Relaxed structures: Ge3SSeTe

In Ge3SSeTe, one Se atom in 4 was replaced by P or Sb. All runs used one cell of 24 atoms, in which the atoms and the lattice relaxed.

P substituting for Se in Ge3SSeTe (Cm), 1 in 4, relaxed in PBE (GPAW):
24
Lattice="-7.8667 0 0 3.9333 -0.2905 7.3399 3.9333 9.7638 0.0084" pbc="T T T"
Ge -3.933 0.16 0.009
Ge 0 0.255 0.109
Te -1.976 8.205 1.024
Te 1.976 8.205 1.024
Ge -5.828 3.171 1.214
Ge -2.039 3.171 1.214
S -3.933 1.708 2.024
S 0 1.706 2.056
Ge -3.933 6.174 2.406
Ge 0 6.293 2.49
Se -1.969 4.702 3.377
Se 1.969 4.702 3.377
Ge -1.916 0.047 3.748
Ge 1.916 0.047 3.748
Te 3.933 8.037 4.664
Te 0 8.065 4.669
Ge 3.933 2.973 4.996
Ge 0 3.072 5.158
S -1.95 1.563 5.842
S 1.95 1.563 5.842
Ge -1.832 6.043 6.237
Ge 1.832 6.043 6.237
Se 3.933 4.578 7.06
P 0 4.585 7.172

Sb substituting for Se in Ge3SSeTe (Cm), 1 in 4, relaxed in PBE (GPAW):
24
Lattice="-7.9701 0 0 3.985 -0.3061 7.4482 3.985 9.8316 -0.0102" pbc="T T T"
Ge -3.985 0.173 0.072
Ge 0 0.222 0.133
Te -1.987 8.275 1.011
Te 1.987 8.275 1.011
Ge -5.919 3.135 1.353
Ge -2.051 3.135 1.353
S 0 1.642 2.146
S -3.985 1.706 2.166
Ge -3.985 6.232 2.51
Ge 0 6.328 2.522
Se -1.995 4.75 3.416
Se 1.995 4.75 3.416
Ge -1.977 0.044 3.81
Ge 1.977 0.044 3.81
Te 0 8.105 4.711
Te 3.985 8.155 4.741
Ge 0 2.917 5.02
Ge 3.985 2.991 5.022
S -2.003 1.554 5.806
S 2.003 1.554 5.806
Ge 2.02 6.193 6.282
Ge 5.95 6.193 6.282
Se 3.985 4.63 7.123
Sb 0 4.568 7.25
